Crystal record: ZrGa2F8 (C2/m)

This crystal was derived from TiGa2F8 (C2/m) by replacing Ti by Zr.

How was it computed?
The geometry is from HSE06 (VASP, 520 eV cutoff) under symmetry constraints. Single-point runs followed with G0W0@r2SCAN (VASP). Values from r2SCAN (VASP) and the machine-learned potential PET-MAD-S 1.6 follow a separate relaxation.

Computing times, on virtual CPUs of a shared Intel Xeon server
Method | k-points | One run
HSE06 (VASP) | 3×3×3 | 6.2 min on 16 CPUs
r2SCAN (VASP) | 5×5×5 | 5.8 min on 2 CPUs
mBEEF (VASP) | 5×5×5 | 6.7 min on 2 CPUs
G0W0@r2SCAN (VASP) | 2×2×2 | 4.7 min on 12 CPUs
evGW@r2SCAN (VASP) | 2×2×2 | 14 min on 16 CPUs
G0W0+BSE (VASP) | 6×6×6 | 51 min on 16 CPUs
PET-MAD-S 1.6 | n/a | under 1 s on 1 CPU
One run is the wall time to compute the 11-atom cell from scratch, at fixed geometry with those k-points, plus any analysis of its bands, orbitals and charges, which differs between methods. Semilocal runs correct the energies, forces and stresses of HSE06 (VASP) for a coarse k-mesh, and a single run's time leaves them out. The time of a method with +BSE in its name includes its semilocal bands and screening, but not the run whose gap it borrows.

The G0W0@r2SCAN gap is rough, as its basis and k-mesh aren't fully converged. The HSE06 k-mesh is coarse, which can put its gap about 0.05 eV off.

Where are the atoms?
{"space_group": "C2/m (No. 12)", "abc_angstrom": [8.648, 7.17, 5.162], "angles": [90, 93.57, 90], "sites": [["F", "4i", 0.7877, 0, 0.1413], ["F", "4i", 0.3654, 0, 0.4323], ["F", "8j", 0.0674, 0.208, 0.2445], ["Zr", "2a", 0, 0, 0], ["Ga", "4i", 0.5558, 0, 0.2217]]}

Zr has 6 F at 2.02 Å.

What does the calculation predict?
Property | HSE06 | G0W0@r2SCAN | r2SCAN | PET-MAD-S 1.6
Band gap (eV) | 5.34 | 7.23 | 4.29 | n/a
Formation energy (eV/atom) | −3.081 | n/a | −3.183 | −3.185
Volume per atom (Å³) | 14.52 | n/a | 13.99 | 14.03
Harmonic-mean electron mass (m_e) | 1.107 | n/a | n/a | n/a
Harmonic-mean hole mass (m_e) | 1.62 | n/a | 1.80 | n/a

In HSE06 the gap is direct. evGW@r2SCAN tends to overestimate gaps. The self-consistent evGW@r2SCAN in the program VASP gives a band gap of 8.32 eV. Excitons were added by the Bethe-Salpeter equation (G0W0+BSE, in VASP), on r2SCAN bands moved rigidly to the gap of G0W0@r2SCAN. In tests, such excitons' binding energies lay 10 to 90% above those of published calculations. The ions are held still. In a polar crystal their screening weakens the real binding, at times severalfold if it is well under 1 eV. The equation's k-mesh and limited bands can put its refractive index 5% off, or 10% near the absorption edge. Too narrow a borrowed gap puts the excitons too low by as much, and an index too high. In G0W0+BSE, the lowest direct exciton's binding energy is 1.50 eV, the lowest bright exciton's energy is 5.73 eV and the mean refractive index at 589 nm is 1.57. The binding energy counts from the smallest direct gap, and that exciton is bright.

What is known of its stability?
At 0 K, PET-MAD-S 1.6 finds almost no stiffness against one strain.